Relaxed structures: FeSi

Films of FeSi with (001) faces were cut to different thicknesses. Each has the bulk's composition, and bare surfaces. The in-plane lattice was held at the bulk's, and all atoms relaxed.

The (001) surface of FeSi (P213), 4.4 Å film, spin-polarized, relaxed in PBEsol (GPAW):
8
Lattice="4.4227 0 0 0 4.4227 0 0 0 16.1965" pbc="T T F"
Si 2.879 1.682 6.635
Fe 3.778 3.894 6.7
Si 1.554 3.803 7.181
Fe 0.634 1.624 7.463
Fe 2.846 0.587 8.734
Si 3.765 2.831 9.016
Fe 1.567 2.74 9.496
Si 0.668 0.529 9.561

The (001) surface of FeSi (P213), 6.6 Å film, spin-polarized, relaxed in PBEsol (GPAW):
12
Lattice="4.4227 0 0 0 4.4227 0 0 0 18.3995" pbc="T T F"
Si 2.904 1.658 6.627
Fe 3.779 3.864 6.702
Si 1.548 3.711 7.247
Fe 0.662 1.569 7.471
Fe 2.82 0.562 8.717
Si 3.739 2.805 8.857
Si 0.684 0.593 9.542
Fe 1.603 2.773 9.683
Fe 3.76 3.781 10.929
Si 2.874 1.5 11.153
Fe 0.644 1.653 11.697
Si 1.518 3.869 11.773

The (001) surface of FeSi (P213), 8.8 Å film, spin-polarized, relaxed in PBEsol (GPAW):
16
Lattice="4.4227 0 0 0 4.4227 0 0 0 20.6025" pbc="T T F"
Si 2.896 1.682 6.614
Fe 3.768 3.89 6.687
Si 1.538 3.732 7.253
Fe 0.657 1.591 7.464
Fe 2.815 0.59 8.718
Si 3.731 2.847 8.83
Si 0.69 0.683 9.573
Fe 1.596 2.814 9.695
Fe 3.807 3.82 10.907
Si 2.901 1.528 11.03
Si 1.52 3.787 11.772
Fe 0.603 1.621 11.885
Fe 2.869 0.621 13.139
Si 3.749 2.902 13.35
Fe 1.556 2.744 13.916
Si 0.685 0.529 13.988
